Tetragonal Rb2Na4Mn2O5 from first principles

The starting structure is that of K2Na4Be2O5 (P42/mnm), with Be replaced by Mn, and K replaced by Rb.

Method
VASP relaxed the atoms and the lattice in PBE+U, with PBE PAW potentials (O, Na_pv, Mn_pv, Rb_sv), a 520 eV cutoff, Gaussian smearing of 0.05 eV, U = 3.9 eV on Mn d and 4×4×2 k-points along the computed cell's own vectors. r2SCAN was run once at that geometry, with no U, from the same starting spins. The spins are collinear and spin–orbit coupling is left out, so no moment has an orbital part. An atom's moment is the part within a sphere round it, so the atoms' moments needn't add up to the cell's. In a test, such moments on V to Ni lay typically 0.2 to 0.4 μB from measured ordered moments. In a test, a search of spin orders like the one below ended with antiparallel spins for three in four known antiferromagnets, and with parallel ones for seven in eight ferromagnets.

Computing times, on virtual CPUs of a shared server
Method | k-points | Work | Runs | Total CPU time
PBE+U (VASP) | 4×4×2 | 1 cell of 26 atoms, relaxed | 8 | 5.8 h
r2SCAN (VASP) | 4×4×2 | 1 cell of 26 atoms, fixed geometry | 1 | 2 h
A total includes any relaxation, mostly from another method's geometry, and further runs for band edges, spin states, other properties or references, whose cells and meshes can differ.

A machine-learned potential finds that the relaxed structure, once disturbed, distorts and gains about 5 meV per atom or more. The PBE+U formation energy is against the pure elements, each relaxed by the same method but with no U on Mn. It includes the fitted corrections of Wang et al. (2021) that the Materials Project uses: −0.687 eV for each O and −1.668 eV for each Mn. In a test on known compounds, such values lay typically 0.05 eV per atom from measured enthalpies, and over 0.18 in one case of ten. It doesn't show whether the crystal is stable against other compounds.

Results
Net spin moment of the 26-atom cell: PBE+U gives 0.00 μB, r2SCAN gives 0.00 μB
Formation energy: PBE+U gives −1.544 eV/atom
Volume: PBE+U gives 18.04 Å³ per atom

In PBE+U the state given has antiparallel spins that cancel, and a gap at the computed k-points. Its spins started with sizes of 5 μB on Mn. The crystal was first relaxed from a start with parallel spins, and two other patterns of signs were then tried at that geometry. The lower lay 50 meV per atom of Mn below the first state, so it was relaxed in its turn and is the one given. The first had parallel spins, with a net moment of 19.60 μB for this cell. An order that wasn't tried may lie lower. The relaxation kept the symmetry of the atoms and their starting spins. Any distortions of under 0.02 Å were then averaged out.

Structure
The crystal is tetragonal (P42/mnm). Its 26-atom cell in JSON:
{"lattice_angstrom": [[6.6362, 0.0, 0.0], [0.0, 6.6362, 0.0], [0.0, 0.0, 10.6487]], "species": ["O", "O", "O", "O", "O", "O", "O", "O", "O", "O", "Na", "Na", "Na", "Na", "Na", "Na", "Na", "Na", "Mn", "Mn", "Mn", "Mn", "Rb", "Rb", "Rb", "Rb"], "fractional": [[0.2166, 0.2166, 0.3294], [0.2834, 0.7166, 0.8294], [0.7834, 0.7834, 0.6706], [0.7166, 0.2834, 0.1706], [0.2834, 0.7166, 0.1706], [0.2166, 0.2166, 0.6706], [0.7834, 0.7834, 0.3294], [0.0, 0.0, 0.0], [0.7166, 0.2834, 0.8294], [0.5, 0.5, 0.5], [0.5, 0.0, 0.75], [0.5, 0.0, 0.25], [0.0, 0.5, 0.75], [0.0, 0.5, 0.25], [0.0, 0.0, 0.2224], [0.5, 0.5, 0.7224], [0.5, 0.5, 0.2776], [0.0, 0.0, 0.7776], [0.7127, 0.7127, 0.5], [0.2873, 0.2873, 0.5], [0.7873, 0.2127, 0.0], [0.2127, 0.7873, 0.0], [0.3054, 0.3054, 0.0], [0.1946, 0.8054, 0.5], [0.8054, 0.1946, 0.5], [0.6946, 0.6946, 0.0]]}

Spin moments in μB, in the same order of atoms:
PBE+U: −0.02 −0.02 0.02 0.02 −0.02 −0.02 0.02 0.00 0.02 0.00 0.00 0.00 0.00 0.00 0.00 0.00 0.00 0.00 4.36 −4.36 4.36 −4.36 0.00 0.00 0.00 0.00
r2SCAN: −0.06 −0.06 0.06 0.06 −0.06 −0.06 0.06 0.00 0.06 0.00 0.00 0.00 0.00 0.00 0.00 0.00 0.00 0.00 4.17 −4.17 4.17 −4.17 0.00 0.00 0.00 0.00